Relaxed structures: FeTe

The crystal structure of FeTe was changed from P63/mmc to P4/nmm or rocksalt. The composition was held, and the atoms and the lattice relaxed within each structure's symmetry.

FeTe (Fm-3m), spin-polarized, not the ground state, unstable to distortion according to a learned potential, relaxed in rev-vdW-DF2 (VASP):
{"group": "Fm-3m", "cell": {"a": 5.401}, "sites": [["Fe", "4a", 0, 0, 0], ["Te", "4b", 0, 0, 0.5]]}
